Relaxed structures: CaIn2

The amount of Ag in CaIn2 was varied, by putting it in place of one In atom in cells of 36, 18 and 6 atoms. In each cell the atoms and the lattice relaxed.

CaIn2 (P63/mmc), relaxed in LDA (GPAW):
{"group": "P6_3/mmc", "cell": {"a": 4.79, "c": 7.527}, "sites": [["Ca", "2b", 0, 0, 0.25], ["In", "4f", "1/3", "2/3", 0.5482]]}

CaIn2 (P63/mmc), relaxed in LAK (VASP):
{"group": "P6_3/mmc", "cell": {"a": 5.0, "c": 7.932}, "sites": [["Ca", "2b", 0, 0, 0.25], ["In", "4f", "1/3", "2/3", 0.5505]]}

Ag substituting for In in CaIn2 (P63/mmc), 4.17% Ag, relaxed in r2SCAN (VASP):
{"group": "P31m", "cell": {"a": 8.478, "c": 15.609}, "sites": [["Ag", "1a", 0, 0, 0.4776], ["Ca", "3c", 0, 0.6669, 0.1265], ["Ca", "3c", 0, 0.6674, 0.8739], ["Ca", "3c", 0, 0.6682, 0.6212], ["Ca", "3c", 0, 0.6767, 0.3802], ["In", "1a", 0, 0, 0.2769], ["In", "1a", 0, 0, 0.7733], ["In", "1a", 0, 0, 0.9745], ["In", "2b", "1/3", "2/3", 0.2785], ["In", "2b", "1/3", "2/3", 0.4784], ["In", "2b", "1/3", "2/3", 0.7737], ["In", "2b", "1/3", "2/3", 0.9742], ["In", "3c", 0, 0.3252, 0.5197], ["In", "3c", 0, 0.3334, 0.2269], ["In", "3c", 0, 0.3336, 0.0256], ["In", "3c", 0, 0.3342, 0.722]]}

Ag substituting for In in CaIn2 (P63/mmc), 4.17% Ag, relaxed in PBEsol (VASP):
{"group": "P31m", "cell": {"a": 8.421, "c": 15.276}, "sites": [["Ag", "1a", 0, 0, 0.4767], ["Ca", "3c", 0, 0.6669, 0.1265], ["Ca", "3c", 0, 0.6673, 0.874], ["Ca", "3c", 0, 0.6677, 0.6213], ["Ca", "3c", 0, 0.6743, 0.3797], ["In", "1a", 0, 0, 0.2779], ["In", "1a", 0, 0, 0.773], ["In", "1a", 0, 0, 0.9755], ["In", "2b", "1/3", "2/3", 0.2778], ["In", "2b", "1/3", "2/3", 0.4801], ["In", "2b", "1/3", "2/3", 0.773], ["In", "2b", "1/3", "2/3", 0.9751], ["In", "3c", 0, 0.324, 0.5183], ["In", "3c", 0, 0.3332, 0.2276], ["In", "3c", 0, 0.3335, 0.0249], ["In", "3c", 0, 0.3337, 0.7226]]}

Ag substituting for In in CaIn2 (P63/mmc), 8.33% Ag, relaxed in r2SCAN (VASP):
18
Lattice="-7.3327 4.2335 0 0 -8.4671 0 -2.4442 4.2335 7.7815" pbc="T T T"
In -4.889 -2.887 0.311
In -7.277 1.443 0.311
In -2.499 1.444 0.311
Ca -2.454 -4.237 1.912
Ca -4.887 0.01 1.912
Ca -7.325 4.227 1.912
In -4.885 -2.822 3.492
In -7.335 1.414 3.492
In -2.446 1.408 3.492
In -7.333 -1.411 4.246
In -2.444 -1.411 4.31
In -4.888 2.822 4.318
Ca -2.374 -4.274 5.896
Ca -4.958 -0.041 5.896
Ca -7.333 4.314 5.896
In -2.444 -1.411 7.43
In -4.888 2.822 7.438
Ag -7.333 -1.411 7.458

Ag substituting for In in CaIn2 (P63/mmc), 8.33% Ag, relaxed in PBEsol (VASP):
18
Lattice="-7.2797 4.203 0 0 -8.4059 0 -2.4266 4.203 7.6189" pbc="T T T"
In -4.853 -2.876 0.286
In -7.216 1.438 0.286
In -2.49 1.438 0.286
Ca -2.433 -4.205 1.873
Ca -4.852 0.006 1.873
Ca -7.275 4.199 1.873
In -4.851 -2.802 3.428
In -7.281 1.403 3.428
In -2.428 1.399 3.428
In -7.28 -1.401 4.176
In -2.427 -1.401 4.21
In -4.853 2.802 4.22
Ca -2.374 -4.232 5.77
Ca -4.904 -0.031 5.77
Ca -7.281 4.263 5.77
Ag -7.28 -1.401 7.284
In -2.427 -1.401 7.304
In -4.853 2.802 7.308

Ag substituting for In in CaIn2 (P63/mmc), 25% Ag, relaxed in r2SCAN (VASP):
6
Lattice="4.8931 0 0 -2.4465 4.2375 0 0 0 7.5354" pbc="T T T"
In 2.447 1.413 0.161
Ca 0 0 1.793
In 2.447 1.413 3.421
In 0 2.825 4.111
Ca 0 0 5.772
Ag 0 2.825 7.347

Ag substituting for In in CaIn2 (P63/mmc), 25% Ag, relaxed in PBEsol (VASP):
6
Lattice="4.858 0 0 -2.429 4.2072 0 0 0 7.3547" pbc="T T T"
In 2.429 1.402 0.122
Ca 0 0 1.75
In 2.429 1.402 3.355
In 0 2.805 4.03
Ca 0 0 5.626
Ag 0 2.805 7.181

Ag substituting for In in CaIn2 (P63/mmc), 25% Ag, relaxed in LDA (GPAW):
6
Lattice="4.7772 0 0 -2.3886 4.1372 0 0 0 7.246" pbc="T T T"
In 2.389 1.379 0.134
Ca 0 0 1.727
In 2.389 1.379 3.301
In 0 2.758 3.974
Ca 0 0 5.542
Ag 0 2.758 7.058

Ag substituting for In in CaIn2 (P63/mmc), 25% Ag, relaxed in LAK (VASP):
6
Lattice="5.0133 0 0 -2.5066 4.3416 0 0 0 7.6483" pbc="T T T"
In 2.507 1.447 0.171
Ca 0 0 1.827
In 2.507 1.447 3.449
In 0 2.894 4.173
Ca 0 0 5.851
Ag 0 2.894 7.474
